Relaxed structures: SnO2

In SnO2, a fraction x of the Sn atoms was replaced by V. Every composition used one cell of 12 atoms with 4 of these sites, and the atoms and the lattice relaxed.

SnO2 (P42/mnm), relaxed in HSEsol (our DFT code):
{"group": "P4_2/mnm", "cell": {"a": 4.719, "c": 3.173}, "sites": [["O", "4f", 0.1941, 0.8059, 0.5], ["Sn", "2a", 0, 0, 0]]}

VSn3O8 (Immm), spin-polarized, relaxed in HSEsol (our DFT code):
{"group": "Immm", "cell": {"a": 6.244, "b": 6.553, "c": 6.566}, "sites": [["O", "4g", 0, 0.2952, 0], ["O", "4h", 0, 0.1961, 0.5], ["O", "8m", 0.2377, 0, 0.1891], ["Sn", "2b", 0, 0.5, 0.5], ["Sn", "4f", 0.2496, 0, 0.5], ["V", "2a", 0, 0, 0]]}

VSn3O8 (Immm), spin-polarized, relaxed in HSE06 (our DFT code):
{"group": "Immm", "cell": {"a": 6.277, "b": 6.602, "c": 6.617}, "sites": [["O", "4g", 0, 0.2955, 0], ["O", "4h", 0, 0.196, 0.5], ["O", "8m", 0.2379, 0, 0.189], ["Sn", "2b", 0, 0.5, 0.5], ["Sn", "4f", 0.2495, 0, 0.5], ["V", "2a", 0, 0, 0]]}

VSnO4 (I41md), spin-polarized, relaxed in GAM (VASP):
{"group": "I4_1md", "cell": {"a": 6.649, "c": 6.238}, "sites": [["O", "8b", 0, 0.3031, 0.0155], ["O", "8b", 0, 0.3088, 0.4863], ["Sn", "4a", 0, 0, 0.4988], ["V", "4a", 0, 0, 0.9977]]}

VSnO4 (I41md), spin-polarized, relaxed in HSEsol (our DFT code):
{"group": "I4_1md", "cell": {"a": 6.446, "c": 6.136}, "sites": [["O", "8b", 0, 0.2973, 0.0099], ["O", "8b", 0, 0.3097, 0.4876], ["Sn", "4a", 0, 0, 0.5014], ["V", "4a", 0, 0, 0.0035]]}

VSnO4 (I41md), spin-polarized, relaxed in HSE06 (our DFT code):
{"group": "I4_1md", "cell": {"a": 6.493, "c": 6.172}, "sites": [["O", "8b", 0, 0.2972, 0.0093], ["O", "8b", 0, 0.3098, 0.4879], ["Sn", "4a", 0, 0, 0.5015], ["V", "4a", 0, 0, 0.004]]}

VSnO4 (I41md), spin-polarized, relaxed in vdW-DF-cx (SIESTA):
{"group": "I4_1md", "cell": {"a": 6.571, "c": 6.238}, "sites": [["O", "8b", 0, 0.3008, 0.0195], ["O", "8b", 0, 0.3105, 0.4814], ["Sn", "4a", 0, 0, 0.5007], ["V", "4a", 0, 0, 0.9974]]}

V3SnO8 (Immm), spin-polarized, relaxed in r2SCAN (our DFT code):
{"group": "Immm", "cell": {"a": 6.069, "b": 6.384, "c": 6.414}, "sites": [["O", "4i", 0, 0, 0.1862], ["O", "4j", 0, 0.5, 0.2986], ["O", "8n", 0.2392, 0.2947, 0], ["Sn", "2c", 0, 0, 0.5], ["V", "2d", 0, 0.5, 0], ["V", "4e", 0.2495, 0, 0]]}

V3SnO8 (Immm), spin-polarized, relaxed in PBEsol (our DFT code):
{"group": "Immm", "cell": {"a": 5.887, "b": 6.44, "c": 6.501}, "sites": [["O", "4i", 0, 0, 0.184], ["O", "4j", 0, 0.5, 0.3001], ["O", "8n", 0.2343, 0.2947, 0], ["Sn", "2c", 0, 0, 0.5], ["V", "2d", 0, 0.5, 0], ["V", "4e", 0.2415, 0.5, 0.5]]}

V3SnO8 (Immm), spin-polarized, relaxed in HSEsol (our DFT code):
{"group": "Immm", "cell": {"a": 6.022, "b": 6.312, "c": 6.338}, "sites": [["O", "4i", 0, 0, 0.1863], ["O", "4j", 0, 0.5, 0.2995], ["O", "8n", 0.2384, 0.2952, 0], ["Sn", "2c", 0, 0, 0.5], ["V", "2d", 0, 0.5, 0], ["V", "4e", 0.2482, 0, 0]]}

V3SnO8 (Immm), spin-polarized, relaxed in HSE06 (our DFT code):
{"group": "Immm", "cell": {"a": 6.064, "b": 6.353, "c": 6.382}, "sites": [["O", "4i", 0, 0, 0.1863], ["O", "4j", 0, 0.5, 0.2991], ["O", "8n", 0.239, 0.2952, 0], ["Sn", "2c", 0, 0, 0.5], ["V", "2d", 0, 0.5, 0], ["V", "4e", 0.2478, 0, 0]]}

VO2 (P42/mnm), spin-polarized, relaxed in GAM (VASP):
{"group": "P4_2/mnm", "cell": {"a": 4.613, "c": 2.874}, "sites": [["O", "4f", 0.1979, 0.8021, 0.5], ["V", "2a", 0, 0, 0]]}

VO2 (P42/mnm), spin-polarized, relaxed in vdW-DF-cx (SIESTA):
{"group": "P4_2/mnm", "cell": {"a": 4.543, "c": 2.823}, "sites": [["O", "4f", 0.201, 0.799, 0.5], ["V", "2a", 0, 0, 0]]}
